Relaxed structures: Zr2Pt2Se5Te3

Biaxial strain was applied to Zr2Pt2Se5Te3 in the (0001) plane. Positive strain is tensile. The atoms and the rest of the lattice relaxed, so that the only stress is the imposed one.

Zr2Pt2Se5Te3 (P3m1), relaxed in r2SCAN+D3(BJ) (VASP):
{"group": "P3m1", "cell": {"a": 3.857, "c": 23.252}, "sites": [["Pt", "1a", 0, 0, 0.5151], ["Pt", "1a", 0, 0, 0.7377], ["Se", "1b", "1/3", "2/3", 0.0619], ["Se", "1b", "1/3", "2/3", 0.3248], ["Se", "1b", "1/3", "2/3", 0.5698], ["Se", "1b", "1/3", "2/3", 0.7932], ["Se", "1c", "2/3", "1/3", 0.1921], ["Te", "1c", "2/3", "1/3", 0.4539], ["Te", "1c", "2/3", "1/3", 0.6781], ["Te", "1c", "2/3", "1/3", 0.9177], ["Zr", "1a", 0, 0, 0.2578], ["Zr", "1a", 0, 0, 0.998]]}

Zr2Pt2Se5Te3 (P3m1), -2.4% biaxial strain in the (0001) plane, relaxed in r2SCAN+D3(BJ) (VASP):
{"group": "P3m1", "cell": {"a": 3.764, "c": 23.842}, "sites": [["Pt", "1a", 0, 0, 0.5133], ["Pt", "1a", 0, 0, 0.7392], ["Se", "1b", "1/3", "2/3", 0.0642], ["Se", "1b", "1/3", "2/3", 0.3232], ["Se", "1b", "1/3", "2/3", 0.5685], ["Se", "1b", "1/3", "2/3", 0.7953], ["Se", "1c", "2/3", "1/3", 0.1903], ["Te", "1c", "2/3", "1/3", 0.4513], ["Te", "1c", "2/3", "1/3", 0.6787], ["Te", "1c", "2/3", "1/3", 0.9199], ["Zr", "1a", 0, 0, 0.2562], ["Zr", "1a", 0, 0, 0.9999]]}

Zr2Pt2Se5Te3 (P3m1), -2.4% biaxial strain in the (0001) plane, relaxed in rev-vdW-DF2 (VASP):
{"group": "P3m1", "cell": {"a": 3.773, "c": 23.574}, "sites": [["Pt", "1a", 0, 0, 0.5138], ["Pt", "1a", 0, 0, 0.7407], ["Se", "1b", "1/3", "2/3", 0.0643], ["Se", "1b", "1/3", "2/3", 0.3247], ["Se", "1b", "1/3", "2/3", 0.5703], ["Se", "1b", "1/3", "2/3", 0.7979], ["Se", "1c", "2/3", "1/3", 0.1888], ["Te", "1c", "2/3", "1/3", 0.4498], ["Te", "1c", "2/3", "1/3", 0.6781], ["Te", "1c", "2/3", "1/3", 0.9169], ["Zr", "1a", 0, 0, 0.2561], ["Zr", "1a", 0, 0, 0.9986]]}

Zr2Pt2Se5Te3 (P3m1), -1.2% biaxial strain in the (0001) plane, relaxed in r2SCAN+D3(BJ) (VASP):
{"group": "P3m1", "cell": {"a": 3.81, "c": 23.548}, "sites": [["Pt", "1a", 0, 0, 0.5143], ["Pt", "1a", 0, 0, 0.7384], ["Se", "1b", "1/3", "2/3", 0.063], ["Se", "1b", "1/3", "2/3", 0.3241], ["Se", "1b", "1/3", "2/3", 0.5692], ["Se", "1b", "1/3", "2/3", 0.7942], ["Se", "1c", "2/3", "1/3", 0.1912], ["Te", "1c", "2/3", "1/3", 0.4527], ["Te", "1c", "2/3", "1/3", 0.6783], ["Te", "1c", "2/3", "1/3", 0.9187], ["Zr", "1a", 0, 0, 0.257], ["Zr", "1a", 0, 0, 0.9989]]}

Zr2Pt2Se5Te3 (P3m1), -1.2% biaxial strain in the (0001) plane, relaxed in rev-vdW-DF2 (VASP):
{"group": "P3m1", "cell": {"a": 3.819, "c": 23.274}, "sites": [["Pt", "1a", 0, 0, 0.5142], ["Pt", "1a", 0, 0, 0.7401], ["Se", "1b", "1/3", "2/3", 0.0632], ["Se", "1b", "1/3", "2/3", 0.3257], ["Se", "1b", "1/3", "2/3", 0.5705], ["Se", "1b", "1/3", "2/3", 0.797], ["Se", "1c", "2/3", "1/3", 0.1898], ["Te", "1c", "2/3", "1/3", 0.4508], ["Te", "1c", "2/3", "1/3", 0.678], ["Te", "1c", "2/3", "1/3", 0.916], ["Zr", "1a", 0, 0, 0.257], ["Zr", "1a", 0, 0, 0.9978]]}

Zr2Pt2Se5Te3 (P3m1), +1.2% biaxial strain in the (0001) plane, relaxed in r2SCAN+D3(BJ) (VASP):
{"group": "P3m1", "cell": {"a": 3.903, "c": 22.977}, "sites": [["Pt", "1a", 0, 0, 0.5156], ["Pt", "1a", 0, 0, 0.7374], ["Se", "1b", "1/3", "2/3", 0.0608], ["Se", "1b", "1/3", "2/3", 0.3254], ["Se", "1b", "1/3", "2/3", 0.5702], ["Se", "1b", "1/3", "2/3", 0.7926], ["Se", "1c", "2/3", "1/3", 0.1928], ["Te", "1c", "2/3", "1/3", 0.455], ["Te", "1c", "2/3", "1/3", 0.6781], ["Te", "1c", "2/3", "1/3", 0.9168], ["Zr", "1a", 0, 0, 0.2583], ["Zr", "1a", 0, 0, 0.9971]]}

Zr2Pt2Se5Te3 (P3m1), +1.2% biaxial strain in the (0001) plane, relaxed in rev-vdW-DF2 (VASP):
{"group": "P3m1", "cell": {"a": 3.912, "c": 22.734}, "sites": [["Pt", "1a", 0, 0, 0.5149], ["Pt", "1a", 0, 0, 0.7388], ["Se", "1b", "1/3", "2/3", 0.0613], ["Se", "1b", "1/3", "2/3", 0.3273], ["Se", "1b", "1/3", "2/3", 0.5707], ["Se", "1b", "1/3", "2/3", 0.795], ["Se", "1c", "2/3", "1/3", 0.1918], ["Te", "1c", "2/3", "1/3", 0.4527], ["Te", "1c", "2/3", "1/3", 0.6777], ["Te", "1c", "2/3", "1/3", 0.9145], ["Zr", "1a", 0, 0, 0.2586], ["Zr", "1a", 0, 0, 0.9966]]}

Zr2Pt2Se5Te3 (P3m1), +2.4% biaxial strain in the (0001) plane, relaxed in r2SCAN+D3(BJ) (VASP):
{"group": "P3m1", "cell": {"a": 3.949, "c": 22.719}, "sites": [["Pt", "1a", 0, 0, 0.5161], ["Pt", "1a", 0, 0, 0.737], ["Se", "1b", "1/3", "2/3", 0.0597], ["Se", "1b", "1/3", "2/3", 0.3258], ["Se", "1b", "1/3", "2/3", 0.5704], ["Se", "1b", "1/3", "2/3", 0.7918], ["Se", "1c", "2/3", "1/3", 0.1936], ["Te", "1c", "2/3", "1/3", 0.456], ["Te", "1c", "2/3", "1/3", 0.6781], ["Te", "1c", "2/3", "1/3", 0.916], ["Zr", "1a", 0, 0, 0.2589], ["Zr", "1a", 0, 0, 0.9965]]}

Zr2Pt2Se5Te3 (P3m1), +2.4% biaxial strain in the (0001) plane, relaxed in rev-vdW-DF2 (VASP):
{"group": "P3m1", "cell": {"a": 3.958, "c": 22.471}, "sites": [["Pt", "1a", 0, 0, 0.5152], ["Pt", "1a", 0, 0, 0.7383], ["Se", "1b", "1/3", "2/3", 0.0603], ["Se", "1b", "1/3", "2/3", 0.3279], ["Se", "1b", "1/3", "2/3", 0.5708], ["Se", "1b", "1/3", "2/3", 0.7942], ["Se", "1c", "2/3", "1/3", 0.1928], ["Te", "1c", "2/3", "1/3", 0.4536], ["Te", "1c", "2/3", "1/3", 0.6777], ["Te", "1c", "2/3", "1/3", 0.9138], ["Zr", "1a", 0, 0, 0.2592], ["Zr", "1a", 0, 0, 0.9961]]}

Zr2Pt2Se5Te3 (P3m1), +2.4% biaxial strain in the (0001) plane, other dimensions held, relaxed in r2SCAN+D3(BJ) (VASP):
{"group": "P3m1", "cell": {"a": 3.949, "c": 23.255}, "sites": [["Pt", "1a", 0, 0, 0.5171], ["Pt", "1a", 0, 0, 0.7358], ["Se", "1b", "1/3", "2/3", 0.0581], ["Se", "1b", "1/3", "2/3", 0.3247], ["Se", "1b", "1/3", "2/3", 0.5704], ["Se", "1b", "1/3", "2/3", 0.7897], ["Se", "1c", "2/3", "1/3", 0.1952], ["Te", "1c", "2/3", "1/3", 0.4581], ["Te", "1c", "2/3", "1/3", 0.6782], ["Te", "1c", "2/3", "1/3", 0.9172], ["Zr", "1a", 0, 0, 0.2592], ["Zr", "1a", 0, 0, 0.9961]]}

Zr2Pt2Se5Te3 (P3m1), +2.4% biaxial strain in the (0001) plane, other dimensions held, relaxed in rev-vdW-DF2 (VASP):
{"group": "P3m1", "cell": {"a": 3.958, "c": 23.004}, "sites": [["Pt", "1a", 0, 0, 0.5165], ["Pt", "1a", 0, 0, 0.7373], ["Se", "1b", "1/3", "2/3", 0.0582], ["Se", "1b", "1/3", "2/3", 0.3268], ["Se", "1b", "1/3", "2/3", 0.571], ["Se", "1b", "1/3", "2/3", 0.7922], ["Se", "1c", "2/3", "1/3", 0.1945], ["Te", "1c", "2/3", "1/3", 0.4559], ["Te", "1c", "2/3", "1/3", 0.6779], ["Te", "1c", "2/3", "1/3", 0.9146], ["Zr", "1a", 0, 0, 0.2597], ["Zr", "1a", 0, 0, 0.9952]]}
